Relaxed structures: NaH2AlCO5

A uniaxial stress strained NaH2AlCO5 along [001]. Positive strain is tensile. The atoms and the rest of the lattice relaxed, so that the only stress is the imposed one.

NaH2AlCO5 (Imma), relaxed in PBEsol (VASP):
{"group": "Imma", "cell": {"a": 5.593, "b": 6.743, "c": 10.269}, "sites": [["Al", "4d", 0.25, 0.25, 0.75], ["C", "4e", 0, 0.25, 0.498], ["H", "8h", 0, 0.0544, 0.2812], ["Na", "4a", 0, 0, 0], ["O", "4e", 0, 0.25, 0.3742], ["O", "8h", 0, 0.0676, 0.7748], ["O", "8i", 0.2024, 0.25, 0.5616]]}

NaH2AlCO5 (Imma), -2% uniaxial strain along [001], relaxed in PBEsol (VASP):
{"group": "Imma", "cell": {"a": 5.6, "b": 6.836, "c": 10.063}, "sites": [["Al", "4d", 0.25, 0.25, 0.75], ["C", "4e", 0, 0.25, 0.4936], ["H", "8h", 0, 0.0528, 0.2796], ["Na", "4a", 0, 0, 0], ["O", "4e", 0, 0.25, 0.3672], ["O", "8h", 0, 0.0705, 0.7749], ["O", "8i", 0.2022, 0.25, 0.5582]]}

NaH2AlCO5 (Imma), -1% uniaxial strain along [001], relaxed in PBEsol (VASP):
{"group": "Imma", "cell": {"a": 5.597, "b": 6.789, "c": 10.166}, "sites": [["Al", "4d", 0.25, 0.25, 0.75], ["C", "4e", 0, 0.25, 0.4958], ["H", "8h", 0, 0.0536, 0.2804], ["Na", "4a", 0, 0, 0], ["O", "4e", 0, 0.25, 0.3707], ["O", "8h", 0, 0.0691, 0.7749], ["O", "8i", 0.2023, 0.25, 0.56]]}

NaH2AlCO5 (Imma), +1% uniaxial strain along [001], relaxed in PBEsol (VASP):
{"group": "Imma", "cell": {"a": 5.589, "b": 6.698, "c": 10.372}, "sites": [["Al", "4d", 0.25, 0.25, 0.75], ["C", "4e", 0, 0.25, 0.5002], ["H", "8h", 0, 0.0551, 0.2821], ["Na", "4a", 0, 0, 0], ["O", "4e", 0, 0.25, 0.3776], ["O", "8h", 0, 0.0661, 0.7747], ["O", "8i", 0.2025, 0.25, 0.5633]]}

NaH2AlCO5 (Imma), +2% uniaxial strain along [001], relaxed in PBEsol (VASP):
{"group": "Imma", "cell": {"a": 5.584, "b": 6.652, "c": 10.474}, "sites": [["Al", "4d", 0.25, 0.25, 0.75], ["C", "4e", 0, 0.25, 0.5022], ["H", "8h", 0, 0.056, 0.2829], ["Na", "4a", 0, 0, 0], ["O", "4e", 0, 0.25, 0.3809], ["O", "8h", 0, 0.0646, 0.7745], ["O", "8i", 0.2026, 0.25, 0.5649]]}

NaH2AlCO5 (Imma), +2% uniaxial strain along [001], other dimensions held, relaxed in PBEsol (VASP):
{"group": "Imma", "cell": {"a": 5.593, "b": 6.743, "c": 10.474}, "sites": [["Al", "4d", 0.25, 0.25, 0.75], ["C", "4e", 0, 0.25, 0.5019], ["H", "8h", 0, 0.0529, 0.2825], ["Na", "4a", 0, 0, 0], ["O", "4e", 0, 0.25, 0.3806], ["O", "8h", 0, 0.0668, 0.7741], ["O", "8i", 0.2025, 0.25, 0.5647]]}
